Relaxed structures: ScZrInGa

Films of ScZrInGa with (110) faces were cut to different thicknesses. Each has the bulk's composition, and bare surfaces. The in-plane lattice was held at the bulk's, and all atoms relaxed.

ScZrInGa (P4mm), relaxed in PBEsol (VASP):
{"group": "P4mm", "cell": {"a": 3.053, "c": 8.448}, "sites": [["Ga", "1b", 0.5, 0.5, 0.2231], ["In", "1b", 0.5, 0.5, 0.7263], ["Sc", "1a", 0, 0, 0.9988], ["Zr", "1a", 0, 0, 0.4539]]}

The (110) surface of ScZrInGa (P4mm), 4.3 Å film, relaxed in r2SCAN (VASP):
8
Lattice="8.4597 0 0 0 4.3825 0 0 0 15.1654" pbc="T T F"
Sc 0.076 2.191 6.36
In 2.312 0 6.501
Zr 4.569 2.191 6.499
Ga 6.561 0 6.625
Ga 6.561 2.191 8.54
Zr 4.569 0 8.666
In 2.312 2.191 8.665
Sc 0.076 0 8.805

The (110) surface of ScZrInGa (P4mm), 4.3 Å film, relaxed in PBEsol (VASP):
8
Lattice="8.4448 0 0 0 4.3185 0 0 0 15.1654" pbc="T T F"
Sc 0.08 2.159 6.384
In 2.307 0 6.51
Zr 4.556 2.159 6.511
Ga 6.551 0 6.642
Ga 6.551 2.159 8.523
Zr 4.556 0 8.655
In 2.307 2.159 8.655
Sc 0.08 0 8.782

The (110) surface of ScZrInGa (P4mm), 6.5 Å film, relaxed in r2SCAN (VASP):
12
Lattice="8.4597 0 0 0 4.3825 0 0 0 17.3308" pbc="T T F"
In 2.317 0 6.407
Sc 0.002 2.191 6.383
Ga 6.537 0 6.506
Zr 4.655 2.191 6.483
Sc 0.077 0 8.665
Zr 4.565 0 8.665
In 2.313 2.191 8.665
Ga 6.575 2.191 8.665
Ga 6.537 0 10.825
Zr 4.655 2.191 10.848
In 2.317 0 10.924
Sc 0.002 2.191 10.948

The (110) surface of ScZrInGa (P4mm), 6.5 Å film, relaxed in PBEsol (VASP):
12
Lattice="8.4448 0 0 0 4.3185 0 0 0 17.3308" pbc="T T F"
Sc 0.011 2.159 6.425
In 2.313 0 6.452
Zr 4.634 2.159 6.534
Ga 6.532 0 6.552
Sc 0.066 0 8.665
Zr 4.559 0 8.665
In 2.302 2.159 8.665
Ga 6.573 2.159 8.665
Ga 6.532 0 10.779
Zr 4.634 2.159 10.797
In 2.313 0 10.879
Sc 0.011 2.159 10.906

The (110) surface of ScZrInGa (P4mm), 8.7 Å film, relaxed in r2SCAN (VASP):
16
Lattice="8.4597 0 0 0 4.3825 0 0 0 19.4961" pbc="T T F"
In 2.339 0 6.403
Sc 0.035 2.191 6.367
Ga 6.545 0 6.491
Zr 4.63 2.191 6.514
In 2.298 2.191 8.586
Ga 6.58 2.191 8.602
Sc 0.004 0 8.668
Zr 4.604 0 8.694
Sc 0.004 2.191 10.828
Zr 4.604 2.191 10.802
In 2.298 0 10.91
Ga 6.58 0 10.894
Zr 4.63 0 12.982
Ga 6.545 2.191 13.005
Sc 0.035 0 13.129
In 2.339 2.191 13.093

The (110) surface of ScZrInGa (P4mm), 8.7 Å film, relaxed in PBEsol (VASP):
16
Lattice="8.4448 0 0 0 4.3185 0 0 0 19.4961" pbc="T T F"
Sc 0.048 2.159 6.424
In 2.336 0 6.456
Ga 6.538 0 6.552
Zr 4.602 2.159 6.575
In 2.29 2.159 8.614
Ga 6.575 2.159 8.609
Sc 0 0 8.683
Zr 4.6 0 8.711
Sc 0 2.159 10.813
Zr 4.6 2.159 10.785
In 2.29 0 10.882
Ga 6.575 0 10.887
Zr 4.602 0 12.922
Ga 6.538 2.159 12.944
In 2.336 2.159 13.04
Sc 0.048 0 13.072
